ScPb2PS6 (Fm-3m)

ScPb2PS6 was modelled from ScPb2AsS6 (Fm-3m; itself made from ScPb2TaO6 by substitution) by replacing As by P.

Method
We optimised the atoms and lattice with plane-wave PBEsol in GPAW, keeping the symmetry. For comparison we relaxed it with the machine-learned potential PET-OMAD-S.

Computing times, on virtual CPUs of a shared server
Method | k-points | One run
PBEsol (GPAW) | 6×6×6 | 1.9 min on 2 CPUs
PET-OMAD-S | n/a | under 1 s on 1 CPU
One run is the wall time to compute the 10-atom cell from scratch, at fixed geometry with those k-points, plus any analysis of its bands, orbitals and charges, which differs between methods.

A machine-learned potential finds that this structure, once disturbed, distorts and gains at least 130 meV per atom. The density of states is a broadened average over interpolated bands, and can be 20% or more from the value at the Fermi level itself. The formation energy's elemental references include orthorhombic P and the S8 molecule.

Structure
Cubic, Fm-3m (No. 225), with a = 9.357 Å
S 24e (0, 0, 0.263)
Sc 4a (0, 0, 0)
P 4b (0, 0, 1/2)
Pb 8c (1/4, 1/4, 1/4)

Stability
At 0 K, PET-OMAD-S finds it unstable, with imaginary vibration at the zone centre (down to 155i cm⁻¹).

Properties
Property | PBEsol | PET-OMAD-S
Formation energy (eV/atom) | −0.472 | −0.469
Volume per atom (Å³) | 20.48 | 20.41
Density of states at E_F (states/eV per atom) | 0.46 | n/a

It has no band gap in PBEsol, and the states at the Fermi level are mainly S p.